Relaxed structures: Ge2Si3C3

In Ge2Si3C3, one C atom in 12 (site 1 of 3) was replaced by B, N or Al. All runs used one cell of 32 atoms, in which the atoms and the lattice relaxed.

B substituting for C (site 1 of 3) in Ge2Si3C3 (Pm), 1 in 12, relaxed in r2SCAN:
32
Lattice="-4.8112 -6.4247 -0.0036 -4.8112 6.4247 -0.0036 4.8068 0 -6.8251" pbc="T T T"
C -1.327 -1.606 -6.81
C -1.315 1.572 -6.805
C 3.496 1.64 -6.802
B 3.472 -1.606 -6.734
C -2.234 -1.606 -5.479
C -2.218 1.611 -5.47
C 2.593 1.601 -5.467
C 2.536 -1.606 -5.35
Si -3.293 -3.233 -5.306
Si -3.293 0.021 -5.306
Si 1.516 -0.007 -5.273
Si -3.295 3.219 -5.276
Ge -1.416 -4.818 -3.563
Ge -1.407 -1.606 -3.572
Ge -1.416 1.606 -3.563
Ge -1.402 4.819 -3.528
Ge -4.479 -3.23 -3.295
Ge -4.479 0.018 -3.295
Ge 0.335 0.02 -3.271
Ge -4.477 3.192 -3.274
C -3.724 -3.224 -1.471
C -8.49 0.017 -1.458
C -3.724 0.012 -1.471
C -3.679 3.195 -1.455
Si -2.617 -4.814 -1.44
Si -2.641 -1.606 -1.449
Si -2.617 1.602 -1.44
Si -2.626 4.819 -1.435
Si -5.012 -3.201 -0.064
Si -5.012 -0.011 -0.064
Si -0.186 0.033 -0.06
Si -4.997 3.179 -0.064

B substituting for C (site 1 of 3) in Ge2Si3C3 (Pm), 1 in 12, relaxed in PBEsol:
32
Lattice="-4.8282 -6.3102 -0.0073 -4.8282 6.3102 -0.0073 4.8186 0 -6.8672" pbc="T T T"
C -1.341 -1.578 -6.845
B 3.472 -1.578 -6.767
C -1.326 1.543 -6.838
C 3.502 1.612 -6.83
C -2.243 -1.578 -5.548
C -2.22 1.581 -5.541
C 2.609 1.574 -5.534
Si -3.314 -3.176 -5.37
C 2.559 -1.578 -5.399
Si -3.314 0.021 -5.37
Si 1.522 -0.004 -5.334
Si -3.306 3.159 -5.341
Ge -1.482 -4.705 -3.593
Ge -1.473 -1.578 -3.606
Ge -1.482 1.55 -3.593
Ge -1.439 4.733 -3.556
Ge -4.456 -3.201 -3.316
Ge -4.456 0.046 -3.316
Ge 0.394 0.014 -3.285
Ge -4.434 3.141 -3.292
C -3.748 -3.167 -1.47
C -8.521 0.018 -1.455
C -3.748 0.012 -1.47
Si -2.619 -4.722 -1.42
Si -2.658 -1.578 -1.433
Si -2.619 1.566 -1.42
C -3.693 3.137 -1.448
Si -2.63 4.733 -1.425
Si -5.033 -3.142 -0.069
Si -5.033 -0.013 -0.069
Si -0.193 0.031 -0.067
Si -5.021 3.124 -0.074

B substituting for C (site 1 of 3) in Ge2Si3C3 (Pm), 1 in 12, relaxed in HSE06:
32
Lattice="-4.8051 -6.4046 -0.0034 -4.8051 6.4046 -0.0034 4.8011 0 -6.8105" pbc="T T T"
C -1.328 -1.601 -6.793
C -1.315 1.567 -6.789
C 3.49 1.636 -6.785
B 3.464 -1.601 -6.719
C -2.225 -1.601 -5.471
C -2.209 1.607 -5.465
C 2.596 1.596 -5.461
Si -3.284 -3.224 -5.299
C 2.537 -1.601 -5.339
Si -3.284 0.021 -5.299
Si 1.519 -0.006 -5.265
Si -3.286 3.208 -5.269
Ge -1.424 -4.805 -3.563
Ge -1.41 -1.601 -3.572
Ge -1.424 1.603 -3.563
Ge -1.405 4.803 -3.526
Ge -4.463 -3.223 -3.283
Ge -4.463 0.02 -3.283
Ge 0.343 0.023 -3.257
Ge -4.462 3.179 -3.261
C -3.722 -3.215 -1.464
C -8.481 0.018 -1.45
C -3.722 0.012 -1.464
Si -2.616 -4.798 -1.433
Si -2.642 -1.601 -1.443
Si -2.616 1.596 -1.433
C -3.676 3.185 -1.447
Si -2.626 4.803 -1.427
Si -5.01 -3.19 -0.062
Si -5.01 -0.012 -0.062
Si -0.19 0.034 -0.059
Si -4.995 3.168 -0.062

N substituting for C (site 1 of 3) in Ge2Si3C3 (Pm), 1 in 12, relaxed in r2SCAN:
32
Lattice="-4.8005 -6.2392 -0.0472 -4.8005 6.2392 -0.0472 4.7352 0 -6.8988" pbc="T T T"
N 3.427 -1.56 -6.875
C 3.398 1.541 -6.891
C -1.402 1.579 -6.939
C -2.268 -1.56 -5.671
C 2.449 -1.56 -5.664
C 2.495 1.549 -5.591
C -2.306 1.571 -5.638
Si -3.313 -3.108 -5.418
Si -3.313 -0.011 -5.418
Si 1.398 0.018 -5.391
Si -3.403 3.102 -5.438
Ge -1.683 4.679 -3.681
Ge -1.448 -4.977 -3.63
Ge -1.42 -1.56 -3.605
Ge -1.448 1.857 -3.63
Ge -4.529 2.999 -3.37
Ge -4.287 -2.845 -3.31
Ge -4.287 -0.275 -3.31
Ge 0.271 0.12 -3.323
Si -2.546 -1.56 -1.458
C -8.557 -0.003 -1.532
Si -7.413 1.533 -1.516
Si -2.612 1.587 -1.468
C -3.756 3.122 -1.485
Si -2.663 4.679 -1.456
C -3.635 -3.115 -1.428
C -3.635 -0.004 -1.428
Si -5.003 -3.126 -0.112
C -6.123 -1.56 -0.072
Si -5.003 0.006 -0.112
Si -4.985 3.1 -0.067
Si -0.184 0.019 -0.02

N substituting for C (site 1 of 3) in Ge2Si3C3 (Pm), 1 in 12, relaxed in PBEsol:
32
Lattice="-4.8021 -6.2139 -0.0551 -4.8021 6.2139 -0.0551 4.7253 0 -6.8794" pbc="T T T"
C -1.404 -1.553 -6.948
N 3.417 -1.553 -6.857
C 3.385 1.533 -6.867
C -1.417 1.574 -6.922
C -2.274 -1.553 -5.665
C 2.442 -1.553 -5.688
C 2.49 1.544 -5.592
C -2.312 1.563 -5.647
Si -3.328 -3.097 -5.41
Si -3.328 -0.01 -5.41
Si 1.391 0.013 -5.392
Si -3.411 3.094 -5.447
Ge -1.687 4.66 -3.696
Ge -1.474 -4.933 -3.647
Ge -1.44 -1.553 -3.624
Ge -1.474 1.826 -3.647
Ge -4.508 2.992 -3.36
Ge -4.302 -2.856 -3.298
Ge -4.302 -0.251 -3.298
Ge 0.294 0.115 -3.305
Si -2.552 -1.553 -1.455
C -8.556 -0.006 -1.534
Si -7.412 1.526 -1.518
Si -2.61 1.581 -1.463
C -3.754 3.113 -1.479
C -3.64 -3.105 -1.42
C -3.64 -0.002 -1.42
Si -2.654 4.66 -1.45
Si -5.013 -3.114 -0.118
Si -5.013 0.008 -0.118
Si -4.987 3.09 -0.069
Si -0.185 0.017 -0.013

N substituting for C (site 1 of 3) in Ge2Si3C3 (Pm), 1 in 12, relaxed in HSE06:
32
Lattice="-4.7982 -6.2133 -0.0468 -4.7982 6.2133 -0.0468 4.7332 0 -6.8716" pbc="T T T"
C -1.392 -1.553 -6.928
N 3.427 -1.553 -6.85
C 3.394 1.532 -6.861
C -1.404 1.575 -6.908
C 2.456 -1.553 -5.668
C -2.256 -1.553 -5.626
C 2.504 1.542 -5.565
C -2.294 1.565 -5.612
Si -3.309 -3.098 -5.392
Si -3.309 -0.009 -5.392
Si 1.403 0.016 -5.379
Si -3.396 3.091 -5.426
Ge -1.698 4.66 -3.677
Ge -1.457 -4.955 -3.631
Ge -1.421 -1.553 -3.606
Ge -1.457 1.848 -3.631
Ge -4.512 2.985 -3.354
Ge -4.285 -2.832 -3.29
Ge -4.285 -0.274 -3.29
Ge 0.286 0.122 -3.307
Si -2.551 -1.553 -1.451
C -8.554 -0.004 -1.526
Si -7.413 1.527 -1.507
Si -2.614 1.58 -1.461
C -3.756 3.111 -1.479
C -3.639 -3.103 -1.419
C -3.639 -0.003 -1.419
Si -2.657 4.66 -1.442
Si -5.008 -3.114 -0.109
Si -5.008 0.007 -0.109
Si -4.985 3.09 -0.066
Si -0.186 0.017 -0.019

Al substituting for C (site 1 of 3) in Ge2Si3C3 (Pm), 1 in 12, relaxed in r2SCAN:
32
Lattice="-4.8772 -6.5322 -0.0091 -4.8772 6.5322 -0.0091 4.865 0 -6.889" pbc="T T T"
C -1.358 -1.633 -6.883
C -1.339 1.527 -6.876
C 3.538 1.739 -6.867
Al -1.352 4.899 -6.705
C -2.267 -1.633 -5.551
C -2.223 1.645 -5.518
C 2.654 1.621 -5.509
Si -3.298 -3.321 -5.364
Si -3.298 0.055 -5.364
Si 1.508 0.013 -5.292
Si -3.369 3.253 -5.301
C -2.473 4.899 -5.117
Ge -1.453 -4.903 -3.605
Ge -1.401 -1.633 -3.644
Ge -1.453 1.637 -3.605
Ge -1.416 4.899 -3.462
Ge -4.579 -3.315 -3.376
Ge -4.579 0.049 -3.376
Ge 0.304 0.07 -3.297
Ge -4.573 3.196 -3.306
Si -2.815 -1.633 -1.637
Si -2.64 -4.886 -1.482
C -3.827 -3.305 -1.55
C -8.564 0.048 -1.526
C -3.827 0.039 -1.55
Si -2.64 1.62 -1.482
C -3.686 3.218 -1.517
Si -2.664 4.899 -1.426
Si -4.926 -6.277 -0.079
Si -5.083 -3.223 -0.088
Si -5.083 -0.043 -0.088
Si -4.926 3.011 -0.079

Al substituting for C (site 1 of 3) in Ge2Si3C3 (Pm), 1 in 12, relaxed in PBEsol:
32
Lattice="-4.8896 -6.4157 -0.0121 -4.8896 6.4157 -0.0121 4.8732 0 -6.9337" pbc="T T T"
C -1.378 -1.604 -6.925
C -1.35 1.5 -6.91
C 3.54 1.708 -6.898
Al -1.376 4.812 -6.738
C -2.272 -1.604 -5.615
C -2.219 1.62 -5.599
C 2.671 1.588 -5.587
Si -3.306 -3.261 -5.422
Si 1.516 0.021 -5.36
Si -3.306 0.053 -5.422
Si -3.373 3.187 -5.372
C -2.474 4.812 -5.133
Ge -1.429 -1.604 -3.686
Ge -1.544 -4.79 -3.634
Ge -1.544 1.582 -3.634
Ge -1.433 4.812 -3.474
Ge -4.555 -3.31 -3.398
Ge -4.555 0.102 -3.398
Ge 0.363 0.113 -3.319
Ge -4.527 3.095 -3.331
C -3.85 -3.249 -1.551
Si -2.834 -1.604 -1.639
C -3.85 0.041 -1.551
Si -2.639 -4.785 -1.452
C -8.583 0.05 -1.531
Si -2.639 1.577 -1.452
C -3.694 3.158 -1.519
Si -2.676 4.812 -1.42
Si -4.933 -6.16 -0.091
Si -5.101 -3.16 -0.094
Si -5.101 -0.048 -0.094
Si -4.933 2.952 -0.091

Al substituting for C (site 1 of 3) in Ge2Si3C3 (Pm), 1 in 12, relaxed in HSE06:
32
Lattice="-4.8728 -6.5073 -0.0092 -4.8728 6.5073 -0.0092 4.8604 0 -6.8747" pbc="T T T"
C -1.36 -1.627 -6.866
C -1.342 1.52 -6.861
C 3.531 1.734 -6.851
Al -1.351 4.88 -6.691
C -2.26 -1.627 -5.544
C -2.213 1.64 -5.513
C 2.66 1.614 -5.504
Si -3.288 -3.31 -5.357
Si -3.288 0.056 -5.357
Si 1.511 0.017 -5.287
Si -3.362 3.237 -5.296
C -2.472 4.88 -5.108
Ge -1.462 -4.883 -3.605
Ge -1.406 -1.627 -3.646
Ge -1.462 1.63 -3.605
Ge -1.42 4.88 -3.458
Ge -4.566 -3.308 -3.366
Ge -4.566 0.054 -3.366
Ge 0.314 0.074 -3.285
Ge -4.559 3.18 -3.294
Si -2.819 -1.627 -1.631
Si -2.64 -4.865 -1.474
C -3.827 -3.294 -1.544
C -8.558 0.048 -1.519
C -3.827 0.041 -1.544
Si -2.64 1.612 -1.474
C -3.685 3.205 -1.51
Si -2.665 4.88 -1.417
Si -4.924 -6.247 -0.077
Si -5.082 -3.21 -0.088
Si -5.082 -0.043 -0.088
Si -4.924 2.993 -0.077
